Relaxed structures: Hg7Se6Te

Hydrostatic pressure was applied to Hg7Se6Te. The atoms and the lattice relaxed at each pressure.

Hg7Se6Te (R3m), relaxed in LDA (CP2K):
{"group": "R3m", "cell": {"a": 4.341, "c": 74.491}, "sites": [["Hg", "3a", 0, 0, 0.1447], ["Hg", "3a", 0, 0, 0.2849], ["Hg", "3a", 0, 0, 0.431], ["Hg", "3a", 0, 0, 0.5715], ["Hg", "3a", 0, 0, 0.7114], ["Hg", "3a", 0, 0, 0.8581], ["Hg", "3a", 0, 0, 0.9983], ["Se", "3a", 0, 0, 0.1092], ["Se", "3a", 0, 0, 0.2495], ["Se", "3a", 0, 0, 0.5361], ["Se", "3a", 0, 0, 0.6764], ["Se", "3a", 0, 0, 0.8226], ["Se", "3a", 0, 0, 0.9629], ["Te", "3a", 0, 0, 0.3934]]}

Hg7Se6Te (R3m), at 2 GPa, relaxed in r2SCAN (our DFT code):
{"group": "R3m", "cell": {"a": 4.357, "c": 74.732}, "sites": [["Hg", "3a", 0, 0, 0.1447], ["Hg", "3a", 0, 0, 0.2849], ["Hg", "3a", 0, 0, 0.4309], ["Hg", "3a", 0, 0, 0.5715], ["Hg", "3a", 0, 0, 0.7115], ["Hg", "3a", 0, 0, 0.8581], ["Hg", "3a", 0, 0, 0.9983], ["Se", "3a", 0, 0, 0.1092], ["Se", "3a", 0, 0, 0.2495], ["Se", "3a", 0, 0, 0.536], ["Se", "3a", 0, 0, 0.6765], ["Se", "3a", 0, 0, 0.8226], ["Se", "3a", 0, 0, 0.963], ["Te", "3a", 0, 0, 0.3935]]}

Hg7Se6Te (R3m), at 2 GPa, relaxed in PBEsol (our DFT code):
{"group": "R3m", "cell": {"a": 4.322, "c": 74.171}, "sites": [["Hg", "3a", 0, 0, 0.0017], ["Hg", "3a", 0, 0, 0.1419], ["Hg", "3a", 0, 0, 0.2885], ["Hg", "3a", 0, 0, 0.4285], ["Hg", "3a", 0, 0, 0.5691], ["Hg", "3a", 0, 0, 0.7151], ["Hg", "3a", 0, 0, 0.8553], ["Se", "3a", 0, 0, 0.037], ["Se", "3a", 0, 0, 0.1774], ["Se", "3a", 0, 0, 0.3235], ["Se", "3a", 0, 0, 0.464], ["Se", "3a", 0, 0, 0.7505], ["Se", "3a", 0, 0, 0.8909], ["Te", "3a", 0, 0, 0.6065]]}

Hg7Se6Te (R3m), at 2 GPa, relaxed in LDA (CP2K):
{"group": "R3m", "cell": {"a": 4.293, "c": 73.668}, "sites": [["Hg", "3a", 0, 0, 0.1448], ["Hg", "3a", 0, 0, 0.2848], ["Hg", "3a", 0, 0, 0.4311], ["Hg", "3a", 0, 0, 0.5715], ["Hg", "3a", 0, 0, 0.7113], ["Hg", "3a", 0, 0, 0.8581], ["Hg", "3a", 0, 0, 0.9982], ["Se", "3a", 0, 0, 0.1092], ["Se", "3a", 0, 0, 0.2495], ["Se", "3a", 0, 0, 0.5361], ["Se", "3a", 0, 0, 0.6763], ["Se", "3a", 0, 0, 0.8227], ["Se", "3a", 0, 0, 0.9629], ["Te", "3a", 0, 0, 0.3935]]}
